Monoclinic TiRe7 from first principles

TiRe7 was built from TiMo7 (P2/m; itself made from Mo by substitution) by replacing Mo by Re.

How was it computed?
VASP relaxed the cell in r2SCAN, with PBE PAW potentials (Ti_sv, Re), a 450 eV cutoff, Gaussian smearing of 0.1 eV. That geometry also served for LAK (VASP). A copy was also relaxed with PBE (GPAW) and the machine-learned potential SevenNet-0.

Computing times, on virtual CPUs of a shared server
Method | k-points | One run
r2SCAN (VASP) | 13×4×7 | not given
r2SCAN (GPAW) | 13×4×7 | 5.6 min on 8 CPUs
PBE (GPAW) | 13×4×7 | 2.3 min on 8 CPUs
LAK (VASP) | 13×4×7 | not given
SevenNet-0 | n/a | under 1 s on 1 CPU
One run is the wall time to compute the 8-atom cell from scratch, at fixed geometry with those k-points, plus any analysis of its bands, orbitals and charges, which differs between methods.

A machine-learned potential finds that this structure, once disturbed, distorts and gains at least 103 meV per atom. The density of states is a broadened average over interpolated bands, and can be 20% or more from the value at the Fermi level itself.

What does the calculation predict?
Method | Formation energy (eV/atom) | Volume per atom (Å³) | Density of states at E_F (states/eV per atom)
r2SCAN | 0.026 | 14.84 | 0.82
PBE | 0.082 | 15.06 | 0.90
SevenNet-0 | −0.103 | 15.10 | n/a
LAK | n/a | n/a | 0.75

It has no band gap in r2SCAN, and the states at the Fermi level are mainly Re d.

What is known of its stability?
At 0 K, SevenNet-0 finds almost no stiffness against one strain. In r2SCAN it is unstable against its elements.

Where are the atoms?
data_TiRe7
_symmetry_space_group_name_H-M 'P2/m'
_symmetry_Int_Tables_number 10
_cell_length_a 2.707
_cell_length_b 8.703
_cell_length_c 5.128
_cell_angle_alpha 90
_cell_angle_beta 100.68
_cell_angle_gamma 90
loop_
_atom_site_label
_atom_site_fract_x
_atom_site_fract_y
_atom_site_fract_z
Ti1 0.5 0.5 0
Re1 0.2789 0.2514 0.2481
Re2 0.5 0 0
Re3 0 0.5 0.5
Re4 0 0 0.5